Cs2KMn2O4 (Cmcm)

The starting structure is that of K3Pd2O4 (Cmcm), with Pd replaced by Mn, and the K on one of its sites replaced by Cs.

VASP relaxed the atoms and the lattice in PBE+U, with PBE PAW potentials (O, K_sv, Mn_pv, Cs_sv), a 520 eV cutoff, Gaussian smearing of 0.05 eV, U = 3.9 eV on Mn d and 4×4×2 k-points along the computed cell's own vectors. r2SCAN was run once at that geometry, with no U, from the same starting spins. The spins are collinear and spin–orbit coupling is left out, so no moment has an orbital part. An atom's moment is the part within a sphere round it, so the atoms' moments needn't add up to the cell's. In a test, such moments on V to Ni lay typically 0.2 to 0.4 μB from measured ordered moments. In a test, a search of spin orders like the one below ended with antiparallel spins for three in four known antiferromagnets, and with parallel ones for seven in eight ferromagnets.

Computing times, on virtual CPUs of a shared Intel Xeon server
Method | k-points | Work | Runs | Total CPU time
PBE+U (VASP) | 4×4×2 | 1 cell of 18 atoms, relaxed | 8 | 3.4 h
r2SCAN (VASP) | 4×4×2 | 1 cell of 18 atoms, fixed geometry | 1 | 49 min
A total includes any relaxation, mostly from another method's geometry, and further runs for band edges, spin states, other properties or references, whose cells and meshes can differ.

The atoms moved far, or the cell changed much in shape, as it relaxed. So its bonds may not be those of the starting structure. In a metal, r2SCAN tends to overstate moments. The PBE+U formation energy is against the pure elements, each relaxed by the same method but with no U on Mn. It includes the fitted corrections of Wang et al. (2021) that the Materials Project uses: −0.687 eV for each O and −1.668 eV for each Mn. In a test on known compounds, such values lay typically 0.05 eV per atom from measured enthalpies, and over 0.18 in one case of ten. It doesn't show whether the crystal is stable against other compounds.

The crystal is orthorhombic, Cmcm (No. 63), with a = 6.450 Å, b = 11.132 Å, c = 11.126 Å. These and the sites are of the conventional cell, and the computed one has 18 atoms.

Element | Site | Position | Spin moment in PBE+U (μB) | Spin moment in r2SCAN (μB)
O | 16h | 0.1991, 0.0503, 0.6193 | −0.03 | 0.02
K | 4c | 0, 0.3537, 1/4 | −0.01 | −0.01
Mn | 4c | 0, 0.0419, 3/4 | 3.57 | 3.36
Mn | 4a | 0, 0, 0 | 3.69 | 3.50
Cs | 8f | 0, 0.6544, 0.0742 | −0.01 | −0.01

Net spin moment of the 18-atom cell: PBE+U gives 14.00 μB, r2SCAN gives 14.00 μB
Formation energy: PBE+U gives −1.720 eV/atom
Volume: PBE+U gives 22.19 Å³ per atom

In PBE+U the state given has parallel spins, and no gap or one of under 0.1 eV. Its spins started with sizes of 5 μB on Mn. The crystal was first relaxed from a start with parallel spins, and two other patterns of signs were then tried at that geometry. The first state is the one given. The nearest other had antiparallel spins that don't cancel, with a net moment of 7.93 μB for this cell, and lay 32 meV per atom of Mn above it. An order that wasn't tried may lie lower. The relaxation kept the symmetry of the atoms and their starting spins. Any distortions of under 0.02 Å were then averaged out.